Relaxed structures: Ti2N

Films of Ti2N with (110) faces were cut to different thicknesses. Each has the bulk's composition, and bare surfaces. The in-plane lattice was held at the bulk's, and all atoms relaxed.

The (110) surface of Ti2N (I41/amd), 4.4 Å film, relaxed in PBEsol (VASP):
9
Lattice="5.2618 0.0007 0 -2.0554 4.8437 0 0 0 15.9038" pbc="T T F"
N -1.028 2.422 6.536
Ti 0.569 1.361 6.569
Ti 2.637 3.484 6.569
Ti 3.351 1.265 7.952
N 1.603 2.422 7.952
Ti -0.145 3.579 7.952
Ti 1.03 1.056 9.335
Ti 2.176 3.789 9.335
N 2.631 0 9.368

The (110) surface of Ti2N (I41/amd), 5.8 Å film, relaxed in PBEsol (VASP):
12
Lattice="5.2618 0.0007 0 -2.0554 4.8437 0 0 0 17.3557" pbc="T T F"
Ti 0.566 1.374 6.534
Ti 2.641 3.47 6.534
N -1.028 2.422 6.565
Ti 3.31 1.241 7.949
N 1.603 2.422 7.911
Ti -0.104 3.604 7.949
N 2.631 0 9.444
Ti 0.924 1.182 9.407
Ti 2.283 3.663 9.407
N 0 0 10.791
Ti 3.669 1.048 10.821
Ti -0.462 3.796 10.821

The (110) surface of Ti2N (I41/amd), 7.3 Å film, relaxed in PBEsol (VASP):
15
Lattice="5.2618 0.0007 0 -2.0554 4.8437 0 0 0 18.8076" pbc="T T F"
Ti 0.563 1.355 6.545
Ti 2.643 3.489 6.545
N -1.028 2.422 6.554
Ti 3.298 1.258 7.924
N 1.603 2.422 7.924
Ti -0.092 3.587 7.924
N 2.631 0 9.404
Ti 0.922 1.131 9.404
Ti 2.284 3.713 9.404
N 0 0 10.884
Ti 3.527 1.106 10.883
Ti -0.321 3.739 10.883
Ti 0.576 1.374 12.262
N -1.028 2.422 12.253
Ti 2.631 3.471 12.262
